Relaxed structures: BaInSb

Films of BaInSb were cut with (001) or (100) faces. Each has the bulk's composition, and bare surfaces. Indices refer to the conventional cell of the ordered crystal (Pnma). The in-plane lattice was held at the bulk's, and all atoms relaxed.

BaInSb (Pnma), relaxed in r2SCAN+D3(BJ)-ATM:
{"group": "Pnma", "cell": {"a": 8.394, "b": 5.203, "c": 10.015}, "sites": [["Ba", "4c", 0.1344, 0.25, 0.8334], ["In", "4c", 0.0096, 0.75, 0.5692], ["Sb", "4c", 0.1554, 0.25, 0.1756]]}

The (001) surface of BaInSb (Pnma), 9.9 Å film, relaxed in r2SCAN:
12
Lattice="8.4503 0 0 0 5.2312 0 0 0 21.5699" pbc="T T F"
In 0.161 3.923 6.293
Ba 5.313 1.308 7.324
Sb 2.915 3.923 7.438
Sb 7.119 3.923 8.925
Ba 1.188 1.308 9.207
In 4.31 3.923 10.006
In 4.141 1.308 11.563
Ba 7.262 3.923 12.363
Sb 1.331 1.308 12.645
Sb 5.535 1.308 14.132
Ba 3.137 3.923 14.246
In 8.289 1.308 15.277

The (001) surface of BaInSb (Pnma), 9.9 Å film, relaxed in PBEsol:
12
Lattice="8.2579 0 0 0 5.1634 0 0 0 21.5699" pbc="T T F"
In 0.129 3.873 6.324
Ba 5.217 1.291 7.38
Sb 2.858 3.873 7.45
Sb 6.984 3.873 8.963
Ba 1.185 1.291 9.221
In 4.199 3.873 10.017
In 4.059 1.291 11.552
Ba 7.073 3.873 12.348
Sb 1.274 1.291 12.607
Sb 5.399 1.291 14.12
Ba 3.04 3.873 14.19
In 8.129 1.291 15.246

The (001) surface of BaInSb (Pnma), 9.9 Å film, relaxed in r2SCAN+D3(BJ)-ATM:
12
Lattice="8.3958 0 0 0 5.2037 0 0 0 21.5699" pbc="T T F"
In 0.149 3.903 6.303
Ba 5.297 1.301 7.309
Sb 2.901 3.903 7.434
Sb 7.081 3.903 8.939
Ba 1.189 1.301 9.21
In 4.279 3.903 10.007
In 4.117 1.301 11.563
Ba 7.207 3.903 12.36
Sb 1.315 1.301 12.631
Sb 5.495 1.301 14.136
Ba 3.099 3.903 14.261
In 8.247 1.301 15.267

The (100) surface of BaInSb (Pnma), 8.2 Å film, relaxed in r2SCAN:
12
Lattice="5.2312 0 0 0 10.0745 0 0 0 19.6313" pbc="T T F"
Sb 3.923 8.233 6.343
Ba 3.923 1.464 6.65
In 3.923 5.798 7.607
In 1.308 4.574 8.189
Ba 1.308 8.361 8.723
Sb 1.308 1.795 8.827
Sb 3.923 6.832 10.805
Ba 3.923 3.324 10.909
In 3.923 9.611 11.442
In 1.308 0.76 12.024
Ba 1.308 6.501 12.981
Sb 1.308 3.195 13.288

The (100) surface of BaInSb (Pnma), 8.2 Å film, relaxed in PBEsol:
12
Lattice="5.1634 0 0 0 9.9343 0 0 0 19.6313" pbc="T T F"
Sb 3.873 8.141 6.442
Ba 3.873 1.463 6.749
In 3.873 5.69 7.691
In 1.291 4.555 8.426
Ba 1.291 8.229 8.756
Sb 1.291 1.725 8.893
Sb 3.873 6.692 10.738
Ba 3.873 3.262 10.875
In 3.873 9.522 11.206
In 1.291 0.723 11.94
Ba 1.291 6.43 12.883
Sb 1.291 3.174 13.19

The (100) surface of BaInSb (Pnma), 8.2 Å film, relaxed in r2SCAN+D3(BJ)-ATM:
12
Lattice="5.2037 0 0 0 10.016 0 0 0 19.6313" pbc="T T F"
Sb 3.903 8.191 6.34
Ba 3.903 1.478 6.656
In 3.903 5.756 7.601
In 1.301 4.542 8.195
Ba 1.301 8.308 8.72
Sb 1.301 1.773 8.847
Sb 3.903 6.781 10.785
Ba 3.903 3.3 10.912
In 3.903 9.55 11.436
In 1.301 0.748 12.03
Ba 1.301 6.486 12.975
Sb 1.301 3.183 13.291
